Relaxed structures: NpAs2

Films of NpAs2 with (100) faces were cut to different thicknesses. Each has the bulk's composition, and bare surfaces. The in-plane lattice was held at the bulk's, and all atoms relaxed.

The (100) surface of NpAs2 (P4/nmm), 3.9 Å film, spin-polarized, relaxed in PBEsol:
6
Lattice="3.9075 0 0 0 7.9124 0 0 0 14.9542" pbc="T T F"
As 1.954 4.895 6.117
As 0 0.133 6.644
Np 1.954 2.353 7.069
Np 0 5.559 7.885
As 1.954 7.78 8.31
As 0 3.017 8.838

The (100) surface of NpAs2 (P4/nmm), 5.9 Å film, spin-polarized, relaxed in PBEsol:
9
Lattice="3.9075 0 0 0 7.9124 0 0 0 16.9083" pbc="T T F"
As 0 0.073 6.572
Np 1.954 2.262 6.593
As 1.954 5.003 6.573
As 1.954 0.026 8.454
As 0 2.814 8.454
Np 0 5.676 8.454
As 0 0.073 10.336
Np 1.954 2.262 10.316
As 1.954 5.003 10.335

The (100) surface of NpAs2 (P4/nmm), 7.8 Å film, spin-polarized, relaxed in PBEsol:
12
Lattice="3.9075 0 0 0 7.9124 0 0 0 18.8625" pbc="T T F"
As 1.954 5.046 6.445
As 0 0.075 6.653
Np 1.954 2.347 6.696
Np 0 5.664 8.312
As 1.954 0.05 8.415
As 0 2.824 8.576
As 1.954 5.089 10.286
As 0 7.863 10.447
Np 1.954 2.248 10.55
Np 0 5.565 12.167
As 1.954 7.838 12.21
As 0 2.866 12.418

The (100) surface of NpAs2 (P4/nmm), 9.8 Å film, spin-polarized, relaxed in PBEsol:
15
Lattice="3.9075 0 0 0 7.9124 0 0 0 20.8166" pbc="T T F"
As 1.954 5.002 6.514
As 0 0.042 6.599
Np 1.954 2.28 6.643
As 1.954 0.013 8.437
Np 0 5.657 8.389
As 0 2.821 8.487
Np 1.954 2.266 10.408
As 1.954 5.126 10.408
As 0 7.904 10.408
As 0 2.821 12.33
As 1.954 0.013 12.38
Np 0 5.657 12.428
As 0 0.042 14.218
Np 1.954 2.28 14.174
As 1.954 5.002 14.302
